Co3Pd4Ni3 (Cm)

The starting structure is that of Co (P6_3/mmc), with 2/5 of the Co replaced by Pd and 3/10 of the Co replaced by Ni in one ordered arrangement.

Method
We optimised the atoms and lattice with plane-wave PBEsol, keeping the symmetry. We then ran r2SCAN on the result. For comparison we relaxed it with the machine-learned potential PET-OMat-S.

Computing times, on virtual CPUs of a shared Intel Xeon (Granite Rapids) server
Method | k-points | One run
PBEsol | 13×6×13 | 3.4 min on 16 CPUs
r2SCAN | 13×6×13 | 8.8 min on 16 CPUs
PET-OMat-S | n/a | under 1 s on 1 CPU
One run is the wall time to compute the 10-atom cell from scratch, at fixed geometry with those k-points, plus any analysis of its bands, orbitals and charges, which differs between methods.

Bulk Co3Pd4Ni3 was computed with parallel spins. At its relaxed geometry under PBEsol, the lower of two antiparallel starts ends about 45 meV per magnetic atom higher, and no other order was tried. The k-mesh alone can make changes of about 3% in the density of states, so its trend here is hardly resolved.

Structure
The crystal is monoclinic, Cm (No. 8), with a = 15.814 Å, b = 2.622 Å, c = 6.089 Å, β = 103.8°. Its sites are Co 2a (0.8863, 0, 0.980), 2a (0.2878, 0, 0.179), 2a (0.1088, 0, 0.014); Ni 2a (0.4821, 0, 0.797), 2a (0.3211, 0, 0.634), 2a (0.5139, 0, 0.200); Pd 2a (0.7197, 0, 0.832), 2a (0.6879, 0, 0.368), 2a (0.0800, 0, 0.582), 2a (0.9124, 0, 0.414).

Properties
Method | Formation energy (eV/atom) | Spin moment per atom (μB) | Volume per atom (Å³) | Bulk modulus (GPa)
PBEsol | 0.062 | 0.90 | 12.26 | n/a
PET-OMat-S | 0.045 | n/a | 12.78 | 174
r2SCAN | n/a | 0.96 | n/a | n/a

It has no band gap in PBEsol, and the states at the Fermi level are mainly Co d, Ni d and Pd d.

Stability
At 0 K, PET-OMat-S finds no imaginary vibration in a supercell of 80 atoms. In PBEsol it is unstable against its elements.